Relaxed structures: Zr

Biaxial strain was applied to pure Zr in the (0001) plane. Positive strain is tensile. The atoms and the rest of the lattice relaxed, so that the only stress is the imposed one.

Zr (P63/mmc), -1.2% biaxial strain in the (0001) plane, relaxed in PBEsol (VASP):
{"group": "P6_3/mmc", "cell": {"a": 3.147, "c": 5.174}, "sites": [["Zr", "2c", "1/3", "2/3", 0.25]]}

Zr (P63/mmc), -1.2% biaxial strain in the (0001) plane, relaxed in r2SCAN (VASP):
{"group": "P6_3/mmc", "cell": {"a": 3.207, "c": 5.2}, "sites": [["Zr", "2c", "1/3", "2/3", 0.25]]}

Zr (P63/mmc), -1.2% biaxial strain in the (0001) plane, relaxed in LDA (CP2K):
{"group": "P6_3/mmc", "cell": {"a": 3.107, "c": 5.16}, "sites": [["Zr", "2c", "1/3", "2/3", 0.25]]}

Zr (P63/mmc), -2.4% biaxial strain in the (0001) plane, relaxed in PBEsol (VASP):
{"group": "P6_3/mmc", "cell": {"a": 3.108, "c": 5.238}, "sites": [["Zr", "2c", "1/3", "2/3", 0.25]]}

Zr (P63/mmc), -2.4% biaxial strain in the (0001) plane, relaxed in r2SCAN (VASP):
{"group": "P6_3/mmc", "cell": {"a": 3.168, "c": 5.252}, "sites": [["Zr", "2c", "1/3", "2/3", 0.25]]}

Zr (P63/mmc), -2.4% biaxial strain in the (0001) plane, relaxed in LDA (CP2K):
{"group": "P6_3/mmc", "cell": {"a": 3.069, "c": 5.228}, "sites": [["Zr", "2c", "1/3", "2/3", 0.25]]}

Zr (P63/mmc), -3.6% biaxial strain in the (0001) plane, relaxed in PBEsol (VASP):
{"group": "P6_3/mmc", "cell": {"a": 3.07, "c": 5.305}, "sites": [["Zr", "2c", "1/3", "2/3", 0.25]]}

Zr (P63/mmc), -3.6% biaxial strain in the (0001) plane, relaxed in LDA (GPAW):
{"group": "P6_3/mmc", "cell": {"a": 3.025, "c": 5.285}, "sites": [["Zr", "2c", "1/3", "2/3", 0.25]]}

Zr (P63/mmc), -3.6% biaxial strain in the (0001) plane, relaxed in r2SCAN (VASP):
{"group": "P6_3/mmc", "cell": {"a": 3.129, "c": 5.311}, "sites": [["Zr", "2c", "1/3", "2/3", 0.25]]}

Zr (P63/mmc), -3.6% biaxial strain in the (0001) plane, other dimensions held, relaxed in PBEsol (VASP):
{"group": "P6_3/mmc", "cell": {"a": 3.07, "c": 5.12}, "sites": [["Zr", "2c", "1/3", "2/3", 0.25]]}

Zr (P63/mmc), -3.6% biaxial strain in the (0001) plane, other dimensions held, relaxed in r2SCAN (VASP):
{"group": "P6_3/mmc", "cell": {"a": 3.129, "c": 5.151}, "sites": [["Zr", "2c", "1/3", "2/3", 0.25]]}

Zr (P63/mmc), -3.6% biaxial strain in the (0001) plane, other dimensions held, relaxed in LDA (CP2K):
{"group": "P6_3/mmc", "cell": {"a": 3.031, "c": 5.099}, "sites": [["Zr", "2c", "1/3", "2/3", 0.25]]}
